Relaxed structures: SmB5P

A uniaxial stress strained SmB5P along [001]. Positive strain is tensile. Indices refer to the conventional cell of the ordered crystal (P4mm). The atoms and the rest of the lattice relaxed, so that the only stress is the imposed one.

SmB5P (P4mm), +1.2% uniaxial strain along [001], spin-polarized, relaxed in PBE (VASP):
{"group": "P4mm", "cell": {"a": 4.23, "c": 4.59}, "sites": [["B", "1b", 0.5, 0.5, 0.2162], ["B", "4f", 0.1942, 0.5, 0.4721], ["P", "1b", 0.5, 0.5, 0.8126], ["Sm", "1a", 0, 0, 0.0826]]}

SmB5P (P4mm), +2.4% uniaxial strain along [001], spin-polarized, relaxed in PBE (VASP):
{"group": "P4mm", "cell": {"a": 4.222, "c": 4.644}, "sites": [["B", "1b", 0.5, 0.5, 0.2173], ["B", "4f", 0.1947, 0.5, 0.4705], ["P", "1b", 0.5, 0.5, 0.8125], ["Sm", "1a", 0, 0, 0.0882]]}

SmB5P (P4mm), +3.6% uniaxial strain along [001], spin-polarized, relaxed in PBE (VASP):
{"group": "P4mm", "cell": {"a": 4.215, "c": 4.699}, "sites": [["B", "1b", 0.5, 0.5, 0.218], ["B", "4f", 0.1951, 0.5, 0.4689], ["P", "1b", 0.5, 0.5, 0.812], ["Sm", "1a", 0, 0, 0.0946]]}

SmB5P (P4mm), +3.6% uniaxial strain along [001], other dimensions held, spin-polarized, relaxed in PBE (VASP):
{"group": "P4mm", "cell": {"a": 4.238, "c": 4.699}, "sites": [["B", "1b", 0.5, 0.5, 0.2183], ["B", "4f", 0.1951, 0.5, 0.4687], ["P", "1b", 0.5, 0.5, 0.8117], ["Sm", "1a", 0, 0, 0.0954]]}
